Magnetic moments of Fe6PbO8 (I4/mmm)

The starting structure is that of Cu6PbO8 (Fm-3m), with Cu replaced by Fe.

VASP relaxed the atoms and the lattice in PBE+U, with PBE PAW potentials (O, Fe_pv, Pb_d), a 520 eV cutoff, Gaussian smearing of 0.05 eV, U = 5.3 eV on Fe d and 4×4×4 k-points along the computed cell's own vectors. r2SCAN was run once at that geometry, with no U, from the same starting spins. The spins are collinear and spin–orbit coupling is left out, so no moment has an orbital part. An atom's moment is the part within a sphere round it, so the atoms' moments needn't add up to the cell's. In a test, such moments on V to Ni lay typically 0.2 to 0.4 μB from measured ordered moments. In a test, a search of spin orders like the one below ended with antiparallel spins for three in four known antiferromagnets, and with parallel ones for seven in eight ferromagnets.

Computing times, on virtual CPUs of a shared server
Method | k-points | Work | Runs | Total CPU time
PBE+U (VASP) | 4×4×4 | 1 cell of 15 atoms, relaxed | 7 | 3.6 h
r2SCAN (VASP) | 4×4×4 | 1 cell of 15 atoms, fixed geometry | 1 | 62 min
A total includes any relaxation, mostly from another method's geometry, and further runs for band edges, spin states, other properties or references, whose cells and meshes can differ.

The relaxed crystal lies within 0.1 Å of the higher symmetry Fm-3m. In a test of crystals so near a higher symmetry, about one in twenty had stopped over 1 meV per atom short of its minimum. In a metal, r2SCAN tends to overstate moments. The PBE+U formation energy is against the pure elements, each relaxed by the same method but with no U on Fe. It includes the fitted corrections of Wang et al. (2021) that the Materials Project uses: −0.687 eV for each O and −2.256 eV for each Fe. In a test on known compounds, such values lay typically 0.05 eV per atom from measured enthalpies, and over 0.18 in one case of ten. It doesn't show whether the crystal is stable against other compounds.

The crystal is tetragonal (I4/mmm). Its 15-atom cell in POSCAR format:
Fe6PbO8
1.0
0 4.8406 4.8406
4.8295 0 4.8406
4.8295 4.8406 0
O Fe Pb
8 6 1
Direct
0.3584 0.9241 0.359
0.641 0.6416 0.6416
0.359 0.3584 0.3584
0.0759 0.6416 0.6416
0.3584 0.359 0.9241
0.9241 0.3584 0.3584
0.6416 0.641 0.0759
0.6416 0.0759 0.641
0 0.5 0
0 0.5 0.5
0.5 0.5 0
0.5 0 0.5
0.5 0 0
0 0 0.5
0.5 0.5 0.5

Spin moments in μB, in the same order of atoms:
PBE+U: −0.02 0.02 0.02 0.02 −0.02 0.02 −0.02 −0.02 3.72 3.73 −3.72 3.72 −3.73 −3.72 0.00
r2SCAN: 0.05 −0.05 −0.05 −0.05 0.05 −0.05 0.05 0.05 −3.61 −3.66 3.61 −3.61 3.66 3.61 0.00

Net spin moment of the 15-atom cell: PBE+U gives 0.00 μB, r2SCAN gives 0.01 μB
Formation energy: PBE+U gives −1.388 eV/atom
Volume: PBE+U gives 15.09 Å³ per atom

In PBE+U the state given has antiparallel spins that cancel, and no gap or one of under 0.1 eV. Its spins started with sizes of 5 μB on Fe. The crystal was first relaxed from a start with parallel spins, and two other patterns of signs were then tried at that geometry. The lower lay 36 meV per atom of Fe below the first state, so it was relaxed in its turn and is the one given. The first had parallel spins, with a net moment of 23.53 μB for this cell. An order that wasn't tried may lie lower. The relaxation kept the symmetry of the atoms and their starting spins. Any distortions of under 0.02 Å were then averaged out. The crystal started in the space group Fm-3m and ended in I4/mmm. That change may belong to this one state at 0 K, and need not be seen in a sample.